Relaxed structures: Hf3Ir2Au3

In Hf3Ir2Au3, one Au atom in 9 was replaced by Li, Pd or Cd. All runs used one cell of 24 atoms, in which the atoms and the lattice relaxed.

Hf3Ir2Au3 (P-62m), relaxed in r2SCAN:
{"group": "P-62m", "cell": {"a": 7.285, "c": 3.177}, "sites": [["Au", "3g", 0, 0.7729, 0.5], ["Hf", "3f", 0, 0.408, 0], ["Ir", "2d", "1/3", "2/3", 0.5]]}

Li substituting for Au in Hf3Ir2Au3 (P-62m), 1 in 9, relaxed in r2SCAN:
{"group": "Amm2", "cell": {"a": 9.488, "b": 12.74, "c": 7.245}, "sites": [["Au", "4c", 0.3282, 0, 0.7739], ["Au", "4d", 0, 0.1151, 0.1052], ["Au", "8f", 0.3327, 0.1148, 0.1104], ["Hf", "2b", 0.5, 0, 0.4037], ["Hf", "4c", 0.1647, 0, 0.3963], ["Hf", "4e", 0.5, 0.2056, 0.7998], ["Hf", "8f", 0.1668, 0.2129, 0.797], ["Ir", "4d", 0, 0.1607, 0.5078], ["Ir", "8f", 0.3341, 0.1634, 0.5036], ["Li", "2a", 0, 0, 0.7865]]}

Li substituting for Au in Hf3Ir2Au3 (P-62m), 1 in 9, relaxed in PBEsol:
{"group": "Amm2", "cell": {"a": 9.443, "b": 12.636, "c": 7.196}, "sites": [["Au", "4c", 0.3291, 0, 0.7734], ["Au", "4d", 0, 0.1156, 0.1066], ["Au", "8f", 0.3327, 0.1154, 0.1107], ["Hf", "2b", 0.5, 0, 0.4012], ["Hf", "4c", 0.1652, 0, 0.3939], ["Hf", "4e", 0.5, 0.2048, 0.8002], ["Hf", "8f", 0.1669, 0.2119, 0.798], ["Ir", "4d", 0, 0.1607, 0.5079], ["Ir", "8f", 0.334, 0.1632, 0.5036], ["Li", "2a", 0, 0, 0.786]]}

Pd substituting for Au in Hf3Ir2Au3 (P-62m), 1 in 9, relaxed in r2SCAN:
{"group": "Amm2", "cell": {"a": 9.5, "b": 12.609, "c": 7.281}, "sites": [["Au", "4c", 0.1706, 0, 0.7728], ["Au", "4e", 0.5, 0.1122, 0.1115], ["Au", "8f", 0.1667, 0.1132, 0.1138], ["Hf", "2a", 0, 0, 0.4103], ["Hf", "4c", 0.3344, 0, 0.4125], ["Hf", "4d", 0, 0.2043, 0.7951], ["Hf", "8f", 0.3345, 0.2013, 0.7961], ["Ir", "4e", 0.5, 0.1673, 0.4988], ["Ir", "8f", 0.1674, 0.1672, 0.4993], ["Pd", "2b", 0.5, 0, 0.7714]]}

Pd substituting for Au in Hf3Ir2Au3 (P-62m), 1 in 9, relaxed in PBEsol:
{"group": "Amm2", "cell": {"a": 9.449, "b": 12.512, "c": 7.23}, "sites": [["Au", "4c", 0.1699, 0, 0.7718], ["Au", "4e", 0.5, 0.1128, 0.1123], ["Au", "8f", 0.1667, 0.1137, 0.1143], ["Hf", "2a", 0, 0, 0.408], ["Hf", "4c", 0.3344, 0, 0.41], ["Hf", "4d", 0, 0.2033, 0.7961], ["Hf", "8f", 0.3346, 0.2004, 0.7971], ["Ir", "4e", 0.5, 0.1672, 0.4989], ["Ir", "8f", 0.1675, 0.1672, 0.4994], ["Pd", "2b", 0.5, 0, 0.7707]]}

Cd substituting for Au in Hf3Ir2Au3 (P-62m), 1 in 9, relaxed in r2SCAN:
{"group": "Amm2", "cell": {"a": 9.511, "b": 12.756, "c": 7.274}, "sites": [["Au", "4c", 0.3304, 0, 0.7733], ["Au", "4d", 0, 0.1175, 0.1128], ["Au", "8f", 0.333, 0.1151, 0.1111], ["Cd", "2a", 0, 0, 0.7852], ["Hf", "2b", 0.5, 0, 0.4019], ["Hf", "4c", 0.1667, 0, 0.3975], ["Hf", "4e", 0.5, 0.2044, 0.7994], ["Hf", "8f", 0.168, 0.213, 0.7953], ["Ir", "4d", 0, 0.1619, 0.5059], ["Ir", "8f", 0.3354, 0.1642, 0.5024]]}

Cd substituting for Au in Hf3Ir2Au3 (P-62m), 1 in 9, relaxed in PBEsol:
{"group": "Amm2", "cell": {"a": 9.459, "b": 12.646, "c": 7.228}, "sites": [["Au", "4c", 0.3312, 0, 0.7719], ["Au", "4d", 0, 0.1174, 0.1137], ["Au", "8f", 0.333, 0.1152, 0.1118], ["Cd", "2a", 0, 0, 0.7837], ["Hf", "2b", 0.5, 0, 0.401], ["Hf", "4c", 0.1668, 0, 0.3976], ["Hf", "4e", 0.5, 0.2028, 0.7999], ["Hf", "8f", 0.168, 0.211, 0.7961], ["Ir", "4d", 0, 0.1627, 0.5051], ["Ir", "8f", 0.3354, 0.1646, 0.5018]]}
